Relaxed structures: La3SeS2

One point defect at a time was put into La3SeS2: S vacancy; La vacancy (next to 6 S); La interstitial. The perfect cell has 24 atoms. Its lattice was held, and the atoms relaxed.

La3SeS2 (P-3m1), relaxed in PBEsol (VASP):
{"group": "P-3m1", "cell": {"a": 4.154, "c": 10.175}, "sites": [["La", "1a", 0, 0, 0], ["La", "2d", "1/3", "2/3", 0.6788], ["S", "2d", "1/3", "2/3", 0.162], ["Se", "1b", 0, 0, 0.5]]}

A neutral S vacancy in La3SeS2 (P-3m1), 24-atom cell, relaxed in r2SCAN (VASP):
{"group": "P3m1", "cell": {"a": 8.424, "c": 10.316}, "sites": [["La", "1a", 0, 0, 0.3202], ["La", "1b", "1/3", "2/3", 0.9983], ["La", "1c", "2/3", "1/3", 0.6805], ["La", "3d", 0.1697, 0.3394, 0.6771], ["La", "3d", 0.3385, 0.1693, 0.0017], ["La", "3d", 0.5001, 0.0001, 0.3217], ["S", "1c", "2/3", "1/3", 0.1614], ["S", "3d", 0.1665, 0.333, 0.162], ["S", "3d", 0.5002, 0.0003, 0.838], ["Se", "1b", "1/3", "2/3", 0.4994], ["Se", "3d", 0.3323, 0.1662, 0.5003]]}

A neutral S vacancy in La3SeS2 (P-3m1), 24-atom cell, relaxed in PBEsol (VASP):
{"group": "P3m1", "cell": {"a": 8.309, "c": 10.175}, "sites": [["La", "1a", 0, 0, 0.3207], ["La", "1b", "1/3", "2/3", 0.9984], ["La", "1c", "2/3", "1/3", 0.68], ["La", "3d", 0.1696, 0.3393, 0.6769], ["La", "3d", 0.3389, 0.1694, 0.0019], ["La", "3d", 0.5001, 0.0002, 0.3218], ["S", "1c", "2/3", "1/3", 0.1606], ["S", "3d", 0.1663, 0.3326, 0.1616], ["S", "3d", 0.5001, 0.0002, 0.8381], ["Se", "1b", "1/3", "2/3", 0.5002], ["Se", "3d", 0.3322, 0.1661, 0.5005]]}

A neutral La vacancy (next to 6 S) in La3SeS2 (P-3m1), 24-atom cell, relaxed in r2SCAN (VASP):
{"group": "P-3m1", "cell": {"a": 8.424, "c": 10.316}, "sites": [["La", "2d", "1/3", "2/3", 0.6717], ["La", "3e", 0, 0.5, 0], ["La", "6i", 0.1668, 0.3336, 0.3199], ["S", "2d", "1/3", "2/3", 0.1606], ["S", "6i", 0.1697, 0.3394, 0.8353], ["Se", "1b", 0, 0, 0.5], ["Se", "3f", 0, 0.5, 0.5]]}

A neutral La vacancy (next to 6 S) in La3SeS2 (P-3m1), 24-atom cell, relaxed in PBEsol (VASP):
{"group": "P-3m1", "cell": {"a": 8.309, "c": 10.175}, "sites": [["La", "2d", "1/3", "2/3", 0.6728], ["La", "3e", 0, 0.5, 0], ["La", "6i", 0.1667, 0.3333, 0.3201], ["S", "2d", "1/3", "2/3", 0.1607], ["S", "6i", 0.1688, 0.3376, 0.8364], ["Se", "1b", 0, 0, 0.5], ["Se", "3f", 0, 0.5, 0.5]]}

A neutral La interstitial in La3SeS2 (P-3m1), 24-atom cell, relaxed in r2SCAN (VASP):
{"group": "P3m1", "cell": {"a": 8.424, "c": 10.316}, "sites": [["La", "1a", 0, 0, 0.2963], ["La", "1a", 0, 0, 0.5997], ["La", "1b", "1/3", "2/3", 0.999], ["La", "1c", "2/3", "1/3", 0.6841], ["La", "3d", 0.0007, 0.5004, 0.3111], ["La", "3d", 0.1914, 0.3827, 0.6877], ["La", "3d", 0.3335, 0.1667, 0.0064], ["S", "1a", 0, 0, 0.8621], ["S", "1c", "2/3", "1/3", 0.1602], ["S", "3d", 0.1691, 0.3382, 0.1583], ["S", "3d", 0.5053, 0.0105, 0.8479], ["Se", "1b", "1/3", "2/3", 0.4815], ["Se", "3d", 0.3592, 0.1796, 0.4902]]}

A neutral La interstitial in La3SeS2 (P-3m1), 24-atom cell, relaxed in PBEsol (VASP):
{"group": "P3m1", "cell": {"a": 8.309, "c": 10.175}, "sites": [["La", "1a", 0, 0, 0.2965], ["La", "1a", 0, 0, 0.5947], ["La", "1b", "1/3", "2/3", 0.9996], ["La", "1c", "2/3", "1/3", 0.6869], ["La", "3d", 0.0014, 0.5007, 0.3116], ["La", "3d", 0.1905, 0.381, 0.6879], ["La", "3d", 0.3337, 0.1668, 0.0054], ["S", "1a", 0, 0, 0.8577], ["S", "1c", "2/3", "1/3", 0.1602], ["S", "3d", 0.1688, 0.3377, 0.158], ["S", "3d", 0.5043, 0.0087, 0.8484], ["Se", "1b", "1/3", "2/3", 0.4828], ["Se", "3d", 0.3617, 0.1809, 0.4916]]}
